Cubic HfRuIrGa from first principles

This crystal was derived from TiRuIrGa (F-43m) by replacing Ti by Hf.

Method
VASP relaxed the cell in r2SCAN, with PBE PAW potentials (Ga_d, Ru_pv, Hf_pv, Ir), a 500 eV cutoff, Gaussian smearing of 0.1 eV. A copy was also relaxed with PBEsol (Quantum ESPRESSO).

Computing times, on virtual CPUs of a shared AMD EPYC server
Method | k-points | One run
r2SCAN (VASP) | 11×11×11 | not given
PBEsol (Quantum ESPRESSO) | 11×11×11 | 2.6 min on 2 CPUs
rSCAN (GPAW) | 11×11×11 | not given
TM (VASP) | 11×11×11 | not given
HSE06 (VASP) | 10×10×10 | not given
PBEsol+DMFT (w2dynamics) | 16×16×16 | not given
One run is the wall time to compute the 4-atom cell from scratch, at fixed geometry with those k-points, plus any analysis of its bands, orbitals and charges, which differs between methods. HSE06 (VASP) takes its exact exchange from every second k-point along each axis. DMFT's k-points and times are for primitive cells, which can have fewer atoms, and one run covers its bands and all the iterations of its loop.

The thermal expansion is from quasi-harmonic theory to first order, for the perfect crystal. Against 74 measured crystals, r2SCAN's mean coefficient was typically 10% off, and one time in ten 30% or more. PBEsol's was no worse, at 9% and 21%. The phonons were computed in supercells, with k-meshes of their own and a smearing of 0.3 eV. The learned potential's expansion is only a rough guide: typically 10% off PBEsol's, and at times a third or more. A metal's electrons add a small part, which the learned potential leaves out. The heat capacity is that of harmonic phonons and any free electrons at the static lattice, with the work of expansion. Against 65 measured crystals, the heat capacity in r2SCAN or PBEsol was typically 1.5% off, and one time in ten 5% or more.

Structure
The crystal is cubic (F-43m). Its primitive cell in extended XYZ format, in Å:
4
Lattice="0 3.1247 3.1247 3.1247 0 3.1247 3.1247 3.1247 0" pbc="T T T"
Hf 0 0 0
Ga 3.125 3.125 3.125
Ru 4.687 4.687 4.687
Ir 1.562 1.562 1.562

Properties
Formation energy (eV/atom): r2SCAN gives −0.885, PBEsol gives −0.771
Volume per atom (Å³): r2SCAN gives 15.25, PBEsol gives 15.05
Mean linear thermal expansion coefficient at 300 K (10⁻⁶/K): r2SCAN gives 7.04, PBEsol gives 7.11
Heat capacity at constant pressure at 300 K (J/(K·mol of atoms)): r2SCAN gives 24.0, PBEsol gives 24.0

It has no band gap in r2SCAN, and the states at the Fermi level are mainly Ru d and Ir d. Dynamical mean-field theory (PBEsol+DMFT in w2dynamics; U = 4.7 eV and J = 0.62 eV on Ru d) describes the paramagnet at 600 K. Such results depend on U and J. The paramagnet is a Fermi liquid. It has a mass enhancement of 1.1 and no large unscreened d moment.

Stability
At 0 K, r2SCAN finds no imaginary vibration at the zone centre.